Relaxed structures: CrSi2

In CrSi2, a fraction x of the Si atoms was replaced by Sn. Every composition used one cell of 6 atoms with 4 of these sites, and the atoms and the lattice relaxed.

CrSi2 (Fddd), relaxed in PBEsol (GPAW):
{"group": "Fddd", "origin": 2, "cell": {"a": 4.365, "b": 7.614, "c": 8.41}, "sites": [["Cr", "8b", 0.125, 0.125, 0.625], ["Si", "16f", 0.125, 0.2926, 0.125]]}

Cr2SnSi3 (C2), relaxed in r2SCAN (VASP):
{"group": "C2", "cell": {"a": 4.576, "b": 8.132, "c": 4.878, "beta": 117.35}, "sites": [["Cr", "2a", 0, 0.5115, 0], ["Cr", "2b", 0, 0.2512, 0.5], ["Si", "2a", 0, 0.1615, 0], ["Si", "2a", 0, 0.8169, 0], ["Si", "2b", 0, 0.5886, 0.5], ["Sn", "2b", 0, 0.9204, 0.5]]}

Cr2Sn3Si (C2), spin-polarized, not the ground state, unstable to distortion according to a learned potential, relaxed in r2SCAN (VASP) (doubtful):
{"group": "C2", "cell": {"a": 5.961, "b": 9.85, "c": 4.924, "beta": 119.73}, "sites": [["Cr", "2a", 0, 0.4439, 0], ["Cr", "2b", 0, 0.2713, 0.5], ["Si", "2a", 0, 0.1884, 0], ["Sn", "2a", 0, 0.7889, 0], ["Sn", "2b", 0, 0.5833, 0.5], ["Sn", "2b", 0, 0.9742, 0.5]]}

CrSn2 (Fddd), spin-polarized, not the ground state, unstable to distortion according to a learned potential, relaxed in PBEsol (GPAW):
{"group": "Fddd", "origin": 2, "cell": {"a": 5.871, "b": 9.136, "c": 9.167}, "sites": [["Cr", "8b", 0.125, 0.125, 0.625], ["Sn", "16f", 0.125, 0.3151, 0.125]]}

CrSn2 (Fddd), spin-polarized, not the ground state, unstable to distortion according to a learned potential, relaxed in r2SCAN (VASP) (doubtful):
{"group": "Fddd", "origin": 2, "cell": {"a": 6.106, "b": 9.209, "c": 9.609}, "sites": [["Cr", "8b", 0.125, 0.125, 0.625], ["Sn", "16f", 0.125, 0.3086, 0.125]]}
